Relaxed structures: RhPd

In RhPd, every Rh atom was replaced by Ru or Ir. Each began in the structure of RhPd, and the atoms and the lattice relaxed within its symmetry.

RhPd (R-3m), relaxed in r2SCAN (our DFT code):
{"group": "R-3m", "cell": {"a": 2.725, "c": 13.336}, "sites": [["Pd", "3b", 0, 0, 0.5], ["Rh", "3a", 0, 0, 0]]}

RhPd (R-3m), relaxed in PBEsol (our DFT code):
{"group": "R-3m", "cell": {"a": 2.708, "c": 13.233}, "sites": [["Pd", "3b", 0, 0, 0.5], ["Rh", "3a", 0, 0, 0]]}

RhPd (R-3m), relaxed in LDA (VASP):
{"group": "R-3m", "cell": {"a": 2.689, "c": 13.125}, "sites": [["Pd", "3b", 0, 0, 0.5], ["Rh", "3a", 0, 0, 0]]}

RhPd (R-3m), relaxed in vdW-DF2 (VASP):
{"group": "R-3m", "cell": {"a": 2.834, "c": 13.897}, "sites": [["Pd", "3b", 0, 0, 0.5], ["Rh", "3a", 0, 0, 0]]}

RhPd (R-3m), relaxed in rSCAN (VASP):
{"group": "R-3m", "cell": {"a": 2.726, "c": 13.34}, "sites": [["Pd", "3b", 0, 0, 0.5], ["Rh", "3a", 0, 0, 0]]}

RhPd (R-3m), relaxed in HSE06 (our DFT code):
{"group": "R-3m", "cell": {"a": 2.71, "c": 13.345}, "sites": [["Pd", "3b", 0, 0, 0.5], ["Rh", "3a", 0, 0, 0]]}

RhPd (R-3m), relaxed in HISS (our DFT code):
{"group": "R-3m", "cell": {"a": 2.701, "c": 13.365}, "sites": [["Pd", "3b", 0, 0, 0.5], ["Rh", "3a", 0, 0, 0]]}

RuPd (R-3m), relaxed in PBEsol (our DFT code) (doubtful: two programs disagree under PBEsol):
{"group": "R-3m", "cell": {"a": 2.689, "c": 13.314}, "sites": [["Pd", "3b", 0, 0, 0.5], ["Ru", "3a", 0, 0, 0]]}

RuPd (R-3m), relaxed in LDA (VASP):
{"group": "R-3m", "cell": {"a": 2.669, "c": 13.221}, "sites": [["Pd", "3b", 0, 0, 0.5], ["Ru", "3a", 0, 0, 0]]}

RuPd (R-3m), relaxed in HISS (our DFT code):
{"group": "R-3m", "cell": {"a": 2.683, "c": 13.3}, "sites": [["Pd", "3b", 0, 0, 0.5], ["Ru", "3a", 0, 0, 0]]}

IrPd (R-3m), relaxed in r2SCAN (our DFT code) (doubtful: two programs disagree under PBEsol):
{"group": "R-3m", "cell": {"a": 2.731, "c": 13.418}, "sites": [["Ir", "3a", 0, 0, 0], ["Pd", "3b", 0, 0, 0.5]]}

IrPd (R-3m), relaxed in LDA (VASP):
{"group": "R-3m", "cell": {"a": 2.708, "c": 13.251}, "sites": [["Ir", "3a", 0, 0, 0], ["Pd", "3b", 0, 0, 0.5]]}

IrPd (R-3m), relaxed in vdW-DF2 (VASP):
{"group": "R-3m", "cell": {"a": 2.836, "c": 13.986}, "sites": [["Ir", "3a", 0, 0, 0], ["Pd", "3b", 0, 0, 0.5]]}

IrPd (R-3m), relaxed in rSCAN (VASP):
{"group": "R-3m", "cell": {"a": 2.736, "c": 13.433}, "sites": [["Ir", "3a", 0, 0, 0], ["Pd", "3b", 0, 0, 0.5]]}

IrPd (R-3m), relaxed in HSE06 (our DFT code):
{"group": "R-3m", "cell": {"a": 2.72, "c": 13.353}, "sites": [["Ir", "3a", 0, 0, 0], ["Pd", "3b", 0, 0, 0.5]]}

IrPd (R-3m), relaxed in HISS (our DFT code):
{"group": "R-3m", "cell": {"a": 2.713, "c": 13.308}, "sites": [["Ir", "3a", 0, 0, 0], ["Pd", "3b", 0, 0, 0.5]]}
